Relaxed structures: BaScZn2

Films of BaScZn2 with (110) faces were cut to different thicknesses. Each has the bulk's composition, and bare surfaces. Indices refer to the conventional cell of the ordered crystal (P4/mmm). The in-plane lattice was held at the bulk's, and all atoms relaxed.

BaScZn2 (P4/mmm), relaxed in PBEsol (GPAW):
{"group": "P4/mmm", "cell": {"a": 3.54, "c": 7.534}, "sites": [["Ba", "1a", 0, 0, 0], ["Sc", "1b", 0, 0, 0.5], ["Zn", "2h", 0.5, 0.5, 0.3184]]}

The (110) surface of BaScZn2 (P4/mmm), 5.0 Å film, relaxed in r2SCAN (VASP):
8
Lattice="7.6407 0 0 0 5.0766 0 0 0 15.4966" pbc="T T F"
Ba 0 2.538 6.048
Zn 2.411 0 6.586
Zn 5.23 0 6.586
Sc 3.82 2.538 6.66
Sc 3.82 0 8.836
Zn 2.411 2.538 8.911
Zn 5.23 2.538 8.911
Ba 0 0 9.448

The (110) surface of BaScZn2 (P4/mmm), 5.0 Å film, relaxed in PBEsol (GPAW):
8
Lattice="7.5337 0 0 0 5.0068 0 0 0 15.4966" pbc="T T F"
Ba 0 2.503 6.087
Zn 2.334 0 6.638
Zn 5.2 0 6.638
Sc 3.767 2.503 6.656
Sc 3.767 0 8.841
Zn 2.334 2.503 8.858
Zn 5.2 2.503 8.858
Ba 0 0 9.41

The (110) surface of BaScZn2 (P4/mmm), 7.5 Å film, relaxed in r2SCAN (VASP):
12
Lattice="7.6407 0 0 0 5.0766 0 0 0 17.9932" pbc="T T F"
Ba 0 2.538 5.816
Zn 2.477 0 6.524
Zn 5.164 0 6.524
Sc 3.82 2.538 6.694
Ba 0 0 8.997
Sc 3.82 0 8.997
Zn 2.286 2.538 8.997
Zn 5.355 2.538 8.997
Sc 3.82 2.538 11.299
Zn 2.477 0 11.469
Zn 5.164 0 11.469
Ba 0 2.538 12.177

The (110) surface of BaScZn2 (P4/mmm), 7.5 Å film, relaxed in PBEsol (GPAW):
12
Lattice="7.5337 0 0 0 5.0068 0 0 0 17.9932" pbc="T T F"
Ba 0 2.503 5.91
Zn 2.402 0 6.584
Zn 5.132 0 6.584
Sc 3.767 2.503 6.728
Ba 0 0 8.997
Sc 3.767 0 8.997
Zn 2.228 2.503 8.997
Zn 5.305 2.503 8.997
Sc 3.767 2.503 11.265
Zn 2.402 0 11.409
Zn 5.132 0 11.409
Ba 0 2.503 12.083

The (110) surface of BaScZn2 (P4/mmm), 10.0 Å film, relaxed in r2SCAN (VASP):
16
Lattice="7.6407 0 0 0 5.0766 0 0 0 20.4899" pbc="T T F"
Ba 0 2.538 5.797
Zn 2.495 0 6.564
Zn 5.145 0 6.564
Sc 3.82 2.538 6.713
Ba 0 0 8.815
Zn 2.315 2.538 8.969
Zn 5.326 2.538 8.969
Sc 3.82 0 9.083
Sc 3.82 2.538 11.407
Zn 2.315 0 11.521
Zn 5.326 0 11.521
Ba 0 2.538 11.675
Sc 3.82 0 13.777
Zn 2.495 2.538 13.926
Zn 5.145 2.538 13.926
Ba 0 0 14.693

The (110) surface of BaScZn2 (P4/mmm), 10.0 Å film, relaxed in PBEsol (GPAW):
16
Lattice="7.5337 0 0 0 5.0068 0 0 0 20.4899" pbc="T T F"
Ba 0 2.503 5.901
Zn 2.437 0 6.647
Zn 5.097 0 6.647
Sc 3.767 2.503 6.73
Ba 0 0 8.867
Zn 2.269 2.503 8.954
Zn 5.265 2.503 8.954
Sc 3.767 0 9.115
Sc 3.767 2.503 11.375
Zn 2.269 0 11.536
Zn 5.265 0 11.536
Ba 0 2.503 11.623
Sc 3.767 0 13.76
Zn 2.437 2.503 13.842
Zn 5.097 2.503 13.842
Ba 0 0 14.588
